Relaxed structures: Sc3Ni2Cu

Biaxial strain was applied to Sc3Ni2Cu in the (0001) plane. Positive strain is tensile. Indices refer to the conventional cell of the ordered crystal (P-3m1). On the cubic axes of the simpler crystal in which Cu and Ni aren't told apart, (0001) is of the type {111}. The atoms and the rest of the lattice relaxed, so that the only stress is the imposed one.

Sc3Ni2Cu (P-3m1), -0.8% biaxial strain in the (0001) plane, relaxed in r2SCAN:
{"group": "P-3m1", "cell": {"a": 4.454, "c": 11.09}, "sites": [["Cu", "2d", "1/3", "2/3", 0.834], ["Ni", "1a", 0, 0, 0], ["Ni", "1b", 0, 0, 0.5], ["Ni", "2d", "1/3", "2/3", 0.3356], ["Sc", "2c", 0, 0, 0.2545], ["Sc", "2d", "1/3", "2/3", 0.0837], ["Sc", "2d", "1/3", "2/3", 0.5806]]}

Sc3Ni2Cu (P-3m1), -0.8% biaxial strain in the (0001) plane, relaxed in PBEsol:
{"group": "P-3m1", "cell": {"a": 4.419, "c": 11.005}, "sites": [["Cu", "2d", "1/3", "2/3", 0.8333], ["Ni", "1a", 0, 0, 0], ["Ni", "1b", 0, 0, 0.5], ["Ni", "2d", "1/3", "2/3", 0.3346], ["Sc", "2c", 0, 0, 0.2546], ["Sc", "2d", "1/3", "2/3", 0.0836], ["Sc", "2d", "1/3", "2/3", 0.5803]]}

Sc3Ni2Cu (P-3m1), -0.8% biaxial strain in the (0001) plane, relaxed in HSE06:
{"group": "P-3m1", "cell": {"a": 4.471, "c": 11.154}, "sites": [["Cu", "2d", "1/3", "2/3", 0.8348], ["Ni", "1a", 0, 0, 0], ["Ni", "1b", 0, 0, 0.5], ["Ni", "2d", "1/3", "2/3", 0.3372], ["Sc", "2c", 0, 0, 0.2556], ["Sc", "2d", "1/3", "2/3", 0.0837], ["Sc", "2d", "1/3", "2/3", 0.58]]}

Sc3Ni2Cu (P-3m1), -0.8% biaxial strain in the (0001) plane, relaxed in HISS:
{"group": "P-3m1", "cell": {"a": 4.465, "c": 11.162}, "sites": [["Cu", "2d", "1/3", "2/3", 0.8349], ["Ni", "1a", 0, 0, 0], ["Ni", "1b", 0, 0, 0.5], ["Ni", "2d", "1/3", "2/3", 0.3378], ["Sc", "2c", 0, 0, 0.2559], ["Sc", "2d", "1/3", "2/3", 0.0837], ["Sc", "2d", "1/3", "2/3", 0.5799]]}

Sc3Ni2Cu (P-3m1), -1.6% biaxial strain in the (0001) plane, relaxed in r2SCAN:
{"group": "P-3m1", "cell": {"a": 4.418, "c": 11.176}, "sites": [["Cu", "2d", "1/3", "2/3", 0.8342], ["Ni", "1a", 0, 0, 0], ["Ni", "1b", 0, 0, 0.5], ["Ni", "2d", "1/3", "2/3", 0.336], ["Sc", "2c", 0, 0, 0.2546], ["Sc", "2d", "1/3", "2/3", 0.0834], ["Sc", "2d", "1/3", "2/3", 0.5808]]}

Sc3Ni2Cu (P-3m1), -1.6% biaxial strain in the (0001) plane, relaxed in PBEsol:
{"group": "P-3m1", "cell": {"a": 4.383, "c": 11.089}, "sites": [["Cu", "2d", "1/3", "2/3", 0.8335], ["Ni", "1a", 0, 0, 0], ["Ni", "1b", 0, 0, 0.5], ["Ni", "2d", "1/3", "2/3", 0.3349], ["Sc", "2c", 0, 0, 0.2548], ["Sc", "2d", "1/3", "2/3", 0.0832], ["Sc", "2d", "1/3", "2/3", 0.5805]]}

Sc3Ni2Cu (P-3m1), -1.6% biaxial strain in the (0001) plane, relaxed in HSE06:
{"group": "P-3m1", "cell": {"a": 4.435, "c": 11.249}, "sites": [["Cu", "2d", "1/3", "2/3", 0.8352], ["Ni", "1a", 0, 0, 0], ["Ni", "1b", 0, 0, 0.5], ["Ni", "2d", "1/3", "2/3", 0.3379], ["Sc", "2c", 0, 0, 0.2558], ["Sc", "2d", "1/3", "2/3", 0.0833], ["Sc", "2d", "1/3", "2/3", 0.5803]]}

Sc3Ni2Cu (P-3m1), -1.6% biaxial strain in the (0001) plane, relaxed in HISS:
{"group": "P-3m1", "cell": {"a": 4.429, "c": 11.263}, "sites": [["Cu", "2d", "1/3", "2/3", 0.8354], ["Ni", "1a", 0, 0, 0], ["Ni", "1b", 0, 0, 0.5], ["Ni", "2d", "1/3", "2/3", 0.3386], ["Sc", "2c", 0, 0, 0.2561], ["Sc", "2d", "1/3", "2/3", 0.0833], ["Sc", "2d", "1/3", "2/3", 0.5801]]}

Sc3Ni2Cu (P-3m1), -2.4% biaxial strain in the (0001) plane, relaxed in r2SCAN:
{"group": "P-3m1", "cell": {"a": 4.382, "c": 11.27}, "sites": [["Cu", "2d", "1/3", "2/3", 0.8346], ["Ni", "1a", 0, 0, 0], ["Ni", "1b", 0, 0, 0.5], ["Ni", "2d", "1/3", "2/3", 0.3366], ["Sc", "2c", 0, 0, 0.2548], ["Sc", "2d", "1/3", "2/3", 0.0831], ["Sc", "2d", "1/3", "2/3", 0.581]]}

Sc3Ni2Cu (P-3m1), -2.4% biaxial strain in the (0001) plane, relaxed in PBEsol:
{"group": "P-3m1", "cell": {"a": 4.347, "c": 11.177}, "sites": [["Cu", "2d", "1/3", "2/3", 0.8336], ["Ni", "1a", 0, 0, 0], ["Ni", "1b", 0, 0, 0.5], ["Ni", "2d", "1/3", "2/3", 0.3351], ["Sc", "2c", 0, 0, 0.2549], ["Sc", "2d", "1/3", "2/3", 0.0829], ["Sc", "2d", "1/3", "2/3", 0.5808]]}

Sc3Ni2Cu (P-3m1), -2.4% biaxial strain in the (0001) plane, relaxed in HSE06:
{"group": "P-3m1", "cell": {"a": 4.399, "c": 11.352}, "sites": [["Cu", "2d", "1/3", "2/3", 0.8357], ["Ni", "1a", 0, 0, 0], ["Ni", "1b", 0, 0, 0.5], ["Ni", "2d", "1/3", "2/3", 0.3387], ["Sc", "2c", 0, 0, 0.256], ["Sc", "2d", "1/3", "2/3", 0.0829], ["Sc", "2d", "1/3", "2/3", 0.5805]]}

Sc3Ni2Cu (P-3m1), -2.4% biaxial strain in the (0001) plane, relaxed in HISS:
{"group": "P-3m1", "cell": {"a": 4.393, "c": 11.371}, "sites": [["Cu", "2d", "1/3", "2/3", 0.8358], ["Ni", "1a", 0, 0, 0], ["Ni", "1b", 0, 0, 0.5], ["Ni", "2d", "1/3", "2/3", 0.3394], ["Sc", "2c", 0, 0, 0.2564], ["Sc", "2d", "1/3", "2/3", 0.0829], ["Sc", "2d", "1/3", "2/3", 0.5804]]}

Sc3Ni2Cu (P-3m1), -2.4% biaxial strain in the (0001) plane, other dimensions held, relaxed in r2SCAN:
{"group": "P-3m1", "cell": {"a": 4.382, "c": 11.012}, "sites": [["Cu", "2d", "1/3", "2/3", 0.834], ["Ni", "1a", 0, 0, 0], ["Ni", "1b", 0, 0, 0.5], ["Ni", "2d", "1/3", "2/3", 0.3356], ["Sc", "2c", 0, 0, 0.2542], ["Sc", "2d", "1/3", "2/3", 0.0835], ["Sc", "2d", "1/3", "2/3", 0.5809]]}

Sc3Ni2Cu (P-3m1), -2.4% biaxial strain in the (0001) plane, other dimensions held, relaxed in PBEsol:
{"group": "P-3m1", "cell": {"a": 4.347, "c": 10.925}, "sites": [["Cu", "2d", "1/3", "2/3", 0.8333], ["Ni", "1a", 0, 0, 0], ["Ni", "1b", 0, 0, 0.5], ["Ni", "2d", "1/3", "2/3", 0.3345], ["Sc", "2c", 0, 0, 0.2544], ["Sc", "2d", "1/3", "2/3", 0.0833], ["Sc", "2d", "1/3", "2/3", 0.5806]]}

Sc3Ni2Cu (P-3m1), -2.4% biaxial strain in the (0001) plane, other dimensions held, relaxed in HSE06:
{"group": "P-3m1", "cell": {"a": 4.399, "c": 11.071}, "sites": [["Cu", "2d", "1/3", "2/3", 0.8349], ["Ni", "1a", 0, 0, 0], ["Ni", "1b", 0, 0, 0.5], ["Ni", "2d", "1/3", "2/3", 0.3372], ["Sc", "2c", 0, 0, 0.2552], ["Sc", "2d", "1/3", "2/3", 0.0835], ["Sc", "2d", "1/3", "2/3", 0.5805]]}

Sc3Ni2Cu (P-3m1), -2.4% biaxial strain in the (0001) plane, other dimensions held, relaxed in HISS:
{"group": "P-3m1", "cell": {"a": 4.393, "c": 11.073}, "sites": [["Cu", "2d", "1/3", "2/3", 0.8351], ["Ni", "1a", 0, 0, 0], ["Ni", "1b", 0, 0, 0.5], ["Ni", "2d", "1/3", "2/3", 0.3378], ["Sc", "2c", 0, 0, 0.2554], ["Sc", "2d", "1/3", "2/3", 0.0835], ["Sc", "2d", "1/3", "2/3", 0.5804]]}
